Relaxed structures: Ti2Ru

In Ti2Ru, every Ti atom was replaced by Nb or Ta. Each began in the structure of Ti2Ru, and the atoms and the lattice relaxed within its symmetry.

Nb2Ru (P-3m1), relaxed in PBEsol:
{"group": "P-3m1", "cell": {"a": 4.494, "c": 5.489}, "sites": [["Nb", "1a", 0, 0, 0], ["Nb", "1b", 0, 0, 0.5], ["Nb", "2d", "1/3", "2/3", 0.1676], ["Ru", "2d", "1/3", "2/3", 0.6636]]}

Nb2Ru (P-3m1), relaxed in HSE06:
{"group": "P-3m1", "cell": {"a": 4.508, "c": 5.494}, "sites": [["Nb", "1a", 0, 0, 0], ["Nb", "1b", 0, 0, 0.5], ["Nb", "2d", "1/3", "2/3", 0.1669], ["Ru", "2d", "1/3", "2/3", 0.6619]]}

Ta2Ru (P-3m1), relaxed in r2SCAN:
{"group": "P-3m1", "cell": {"a": 4.522, "c": 5.526}, "sites": [["Ru", "2d", "1/3", "2/3", 0.6608], ["Ta", "1a", 0, 0, 0], ["Ta", "1b", 0, 0, 0.5], ["Ta", "2d", "1/3", "2/3", 0.1681]]}

Ta2Ru (P-3m1), relaxed in PBEsol:
{"group": "P-3m1", "cell": {"a": 4.497, "c": 5.495}, "sites": [["Ru", "2d", "1/3", "2/3", 0.6615], ["Ta", "1a", 0, 0, 0], ["Ta", "1b", 0, 0, 0.5], ["Ta", "2d", "1/3", "2/3", 0.1681]]}

Ta2Ru (P-3m1), relaxed in HSE06:
{"group": "P-3m1", "cell": {"a": 4.519, "c": 5.509}, "sites": [["Ru", "2d", "1/3", "2/3", 0.66], ["Ta", "1a", 0, 0, 0], ["Ta", "1b", 0, 0, 0.5], ["Ta", "2d", "1/3", "2/3", 0.1681]]}
